Relaxed structures: Cu3Se2

In Cu3Se2, one Se atom in 12 (8-fold site) was replaced by P, Br or I. All runs used one cell of 30 atoms, in which the atoms and the lattice relaxed.

Cu3Se2 (Cmm2), relaxed in PBEsol (GPAW):
{"group": "Cmm2", "cell": {"a": 5.336, "b": 5.363, "c": 5.692}, "sites": [["Cu", "2a", 0, 0, 0.2992], ["Cu", "4c", 0.25, 0.25, 0.9833], ["Se", "2a", 0, 0, 0.7201], ["Se", "2b", 0, 0.5, 0.2842]]}

P substituting for Se (8-fold site) in Cu3Se2 (Cmm2), 1 in 12, relaxed in PBEsol (GPAW):
30
Lattice="-3.7809 -3.7847 -5.7107 3.7809 3.7847 -5.7107 7.5299 -3.7528 0" pbc="T T T"
Se 1.904 -1.868 -9.818
Se 5.663 -1.863 -9.806
Cu 7.707 -3.492 -9.675
Se 0.028 -3.805 -7.321
Se 3.721 -3.733 -7.321
Se 0.028 0.029 -7.317
Se 3.742 0.027 -7.285
Se 7.569 0.005 -7.285
Cu 3.779 -5.64 -5.886
Cu -1.89 -3.757 -5.863
Cu 5.639 -3.78 -5.863
Cu -0.03 -1.897 -5.886
Cu 3.77 -1.886 -5.778
Cu 7.541 -1.882 -5.751
Cu 5.655 0.016 -5.826
Cu 3.77 1.914 -5.751
Cu 1.874 -3.769 -5.729
Cu 1.866 0.001 -5.744
Cu 9.445 0.031 -5.744
P -1.89 -1.892 -4.338
Se 1.867 -1.889 -4.096
Se 5.626 -1.885 -4.107
Se 1.89 1.892 -4.083
Cu -0.177 -0.261 -3.964
Cu 3.789 0.009 -3.995
Cu 7.521 0.022 -3.995
Cu 3.954 -4 -3.939
Cu -0.205 -3.537 -3.939
Se -0.028 -0.029 -1.606
Cu 3.76 -1.867 -0.068

Br substituting for Se (8-fold site) in Cu3Se2 (Cmm2), 1 in 12, relaxed in PBEsol (GPAW):
30
Lattice="-3.9367 -3.9688 -5.5698 3.9367 3.9688 -5.5698 7.597 -3.6932 0" pbc="T T T"
Cu 3.824 -3.571 -9.463
Se 1.803 -1.935 -9.451
Se 5.718 -1.847 -9.458
Cu 3.649 -0.158 -9.524
Cu -0.089 -0.112 -9.483
Se 3.77 -3.892 -7.055
Se -0.11 -3.77 -7.055
Se 7.576 -3.623 -7.101
Se 3.877 0.041 -7.145
Se 7.657 0.235 -7.145
Cu -1.979 -4.539 -5.835
Cu 5.639 -3.123 -5.835
Cu 3.412 -1.864 -5.805
Cu 3.42 -5.836 -5.682
Cu 0.24 -1.826 -5.682
Cu 9.6 0.062 -5.708
Cu 1.934 0.214 -5.708
Cu 7.673 -1.644 -5.612
Cu 5.767 0.138 -5.605
Cu 3.86 1.92 -5.612
Cu 1.83 -3.831 -5.482
Br -1.968 -1.984 -4.101
Cu 3.948 -3.535 -3.954
Cu 7.686 -3.581 -3.913
Se 1.879 -1.846 -3.888
Se 5.794 -1.758 -3.881
Cu 3.773 -0.122 -3.893
Se 1.968 1.984 -3.939
Se 0.021 -0.07 -1.531
Cu 4.185 -1.829 -0.236

I substituting for Se (8-fold site) in Cu3Se2 (Cmm2), 1 in 12, relaxed in PBEsol (GPAW):
30
Lattice="-3.8678 -3.885 -5.6248 3.8678 3.885 -5.6248 7.6654 -3.8151 0" pbc="T T T"
Se 1.855 -1.981 -9.61
Se 5.697 -1.952 -9.611
Cu -0.067 -0.124 -9.582
Se 7.644 -3.825 -7.175
Se 3.878 0.012 -7.219
Se 7.655 0.058 -7.219
Se 3.831 -3.878 -7.145
Se -0.033 -3.822 -7.145
Cu -1.944 -4.24 -5.789
Cu 5.742 -3.46 -5.789
Cu 3.708 -1.874 -5.77
Cu 3.564 -5.802 -5.724
Cu 1.899 -3.85 -5.665
Cu 0.234 -1.898 -5.724
Cu 7.733 -1.843 -5.742
Cu 5.767 0.035 -5.699
Cu 9.592 -0.005 -5.75
Cu 1.941 0.075 -5.75
Cu 3.8 1.913 -5.742
Cu -0.033 -4.035 -3.981
Cu 3.831 -3.665 -3.981
Cu 7.732 -3.691 -3.957
Se 1.968 -1.863 -3.986
Se 5.81 -1.834 -3.986
Se 1.934 1.943 -4.021
I -1.934 -1.943 -3.936
Cu 3.828 -0.016 -3.932
Cu 7.705 0.086 -3.932
Se 0.021 0.01 -1.55
Cu 3.958 -1.941 -0.146
